Relaxed structures: PtCu5Al2

In PtCu5Al2, every Cu atom was replaced by Co or Ni. Each began in the structure of PtCu5Al2, and the atoms and the lattice relaxed within its symmetry.

PtCu5Al2 (R-3m), unstable to distortion according to a learned potential, relaxed in PBE (VASP):
{"group": "R-3m", "cell": {"a": 4.189, "c": 20.554}, "sites": [["Al", "6c", 0, 0, 0.2458], ["Cu", "3a", 0, 0, 0], ["Cu", "6c", 0, 0, 0.1192], ["Cu", "6c", 0, 0, 0.37], ["Pt", "3b", 0, 0, 0.5]]}

PtNi5Al2 (R-3m), held on the lattice of PtCu5Al2, relaxed in PBE (VASP):
{"group": "R-3m", "cell": {"a": 4.189, "c": 20.554}, "sites": [["Al", "6c", 0, 0, 0.2492], ["Ni", "3a", 0, 0, 0], ["Ni", "6c", 0, 0, 0.1185], ["Ni", "6c", 0, 0, 0.3712], ["Pt", "3b", 0, 0, 0.5]]}
